Relaxed structures: LiSb2

Biaxial strain was applied to LiSb2 in the (100) plane. Positive strain is tensile. The atoms and the rest of the lattice relaxed, so that the only stress is the imposed one.

LiSb2 (Cmcm), -0.75% biaxial strain in the (100) plane, relaxed in PBEsol (VASP):
{"group": "Cmcm", "cell": {"a": 4.106, "b": 16.573, "c": 4.142}, "sites": [["Li", "4c", 0, 0.4278, 0.75], ["Sb", "4c", 0, 0.0657, 0.75], ["Sb", "4c", 0, 0.2192, 0.25]]}

LiSb2 (Cmcm), +0.75% biaxial strain in the (100) plane, relaxed in PBEsol (VASP):
{"group": "Cmcm", "cell": {"a": 4.02, "b": 16.823, "c": 4.205}, "sites": [["Li", "4c", 0, 0.0733, 0.25], ["Sb", "4c", 0, 0.2808, 0.75], ["Sb", "4c", 0, 0.4362, 0.25]]}

LiSb2 (Cmcm), +1.5% biaxial strain in the (100) plane, relaxed in PBEsol (VASP):
{"group": "Cmcm", "cell": {"a": 3.989, "b": 16.949, "c": 4.236}, "sites": [["Li", "4c", 0, 0.0739, 0.25], ["Sb", "4c", 0, 0.2808, 0.75], ["Sb", "4c", 0, 0.4371, 0.25]]}

LiSb2 (Cmcm), +1.5% biaxial strain in the (100) plane, other dimensions held, relaxed in PBEsol (VASP):
{"group": "Cmcm", "cell": {"a": 4.061, "b": 16.949, "c": 4.236}, "sites": [["Li", "4c", 0, 0.0738, 0.25], ["Sb", "4c", 0, 0.2802, 0.75], ["Sb", "4c", 0, 0.4369, 0.25]]}
